Relaxed structures: Ga3AlAs3Sb

In Ga3AlAs3Sb, a fraction x of the As atoms was replaced by P. Every composition used one cell of 16 atoms with 6 of these sites, and the atoms and the lattice relaxed.

Ga3AlAs3Sb (Cm), relaxed in PBE (VASP):
{"group": "Cm", "cell": {"a": 7.172, "b": 4.151, "c": 13.788, "beta": 100.06}, "sites": [["Al", "2a", 0.2459, 0.5, 0.2382], ["As", "2a", 0.0603, 0, 0.1809], ["As", "2a", 0.0651, 0.5, 0.6948], ["As", "2a", 0.3124, 0, 0.9373], ["Ga", "2a", 0.004, 0.5, 0.5123], ["Ga", "2a", 0.2512, 0, 0.7536], ["Ga", "2a", 0.4986, 0.5, 0.9963], ["Sb", "2a", 0.3125, 0.5, 0.4366]]}

Ga3AlAs2PSb (Pm), relaxed in PBE (VASP):
{"group": "Pm", "cell": {"a": 7.099, "b": 4.103, "c": 13.648, "beta": 100.03}, "sites": [["Al", "1a", 0.2458, 0, 0.7632], ["Al", "1b", 0.7634, 0.5, 0.7645], ["As", "1a", 0.4353, 0, 0.3058], ["As", "1a", 0.6902, 0, 0.0633], ["As", "1b", 0.1853, 0.5, 0.0622], ["As", "1b", 0.44, 0.5, 0.8188], ["Ga", "1a", 0.0004, 0, 0.9991], ["Ga", "1a", 0.4957, 0, 0.4897], ["Ga", "1a", 0.7568, 0, 0.2487], ["Ga", "1b", 0.2419, 0.5, 0.2479], ["Ga", "1b", 0.5012, 0.5, 0.0046], ["Ga", "1b", 0.9943, 0.5, 0.481], ["P", "1a", 0.9395, 0, 0.8196], ["P", "1b", 0.9346, 0.5, 0.3042], ["Sb", "1a", 0.1833, 0, 0.5627], ["Sb", "1b", 0.6923, 0.5, 0.5645]]}

Ga3AlAsP2Sb (Cm), relaxed in PBE (VASP):
{"group": "Cm", "cell": {"a": 7.018, "b": 4.061, "c": 13.52, "beta": 100.03}, "sites": [["Al", "2a", 0.2446, 0.5, 0.2341], ["As", "2a", 0.3124, 0, 0.9371], ["Ga", "2a", 0.0056, 0.5, 0.5171], ["Ga", "2a", 0.2499, 0, 0.7499], ["Ga", "2a", 0.4999, 0.5, 0], ["P", "2a", 0.0602, 0, 0.1806], ["P", "2a", 0.0651, 0.5, 0.6952], ["Sb", "2a", 0.3122, 0.5, 0.436]]}

Ga3AlP3Sb (Cm), relaxed in PBE (VASP):
{"group": "Cm", "cell": {"a": 6.946, "b": 4.017, "c": 13.371, "beta": 100.02}, "sites": [["Al", "2a", 0.2437, 0.5, 0.2315], ["Ga", "2a", 0.0066, 0.5, 0.5198], ["Ga", "2a", 0.2523, 0, 0.7561], ["Ga", "2a", 0.4975, 0.5, 0.9937], ["P", "2a", 0.0588, 0, 0.1764], ["P", "2a", 0.0668, 0.5, 0.6993], ["P", "2a", 0.3123, 0, 0.9376], ["Sb", "2a", 0.3121, 0.5, 0.4356]]}
